Relaxed structures: Ba2SbTaO6

In Ba2SbTaO6, every Ba atom was replaced by Ca or Pb. Each began in the structure of Ba2SbTaO6, and the atoms and the lattice relaxed within its symmetry.

Ca2SbTaO6 (P4/mmm), unstable to distortion according to a learned potential, relaxed in PBE (VASP):
{"group": "P4/mmm", "cell": {"a": 4.148, "c": 8.326}, "sites": [["Ca", "2h", 0.5, 0.5, 0.2566], ["O", "2e", 0, 0.5, 0.5], ["O", "2f", 0, 0.5, 0], ["O", "2g", 0, 0, 0.234], ["Sb", "1b", 0, 0, 0.5], ["Ta", "1a", 0, 0, 0]]}

Pb2SbTaO6 (P4/mmm), unstable to distortion according to a learned potential, relaxed in r2SCAN (VASP):
{"group": "P4/mmm", "cell": {"a": 4.133, "c": 8.366}, "sites": [["O", "2e", 0, 0.5, 0.5], ["O", "2f", 0, 0.5, 0], ["O", "2g", 0, 0, 0.2346], ["Pb", "2h", 0.5, 0.5, 0.2569], ["Sb", "1b", 0, 0, 0.5], ["Ta", "1a", 0, 0, 0]]}

Pb2SbTaO6 (P4/mmm), held on the lattice of Ba2SbTaO6, relaxed in r2SCAN (VASP):
{"group": "P4/mmm", "cell": {"a": 4.203, "c": 8.536}, "sites": [["O", "2e", 0, 0.5, 0.5], ["O", "2f", 0, 0.5, 0], ["O", "2g", 0, 0, 0.2306], ["Pb", "2h", 0.5, 0.5, 0.2587], ["Sb", "1b", 0, 0, 0.5], ["Ta", "1a", 0, 0, 0]]}

Pb2SbTaO6 (P4/mmm), held on the lattice of Ba2SbTaO6, relaxed in PBE (VASP):
{"group": "P4/mmm", "cell": {"a": 4.236, "c": 8.633}, "sites": [["O", "2e", 0, 0.5, 0.5], ["O", "2f", 0, 0.5, 0], ["O", "2g", 0, 0, 0.2288], ["Pb", "2h", 0.5, 0.5, 0.2603], ["Sb", "1b", 0, 0, 0.5], ["Ta", "1a", 0, 0, 0]]}
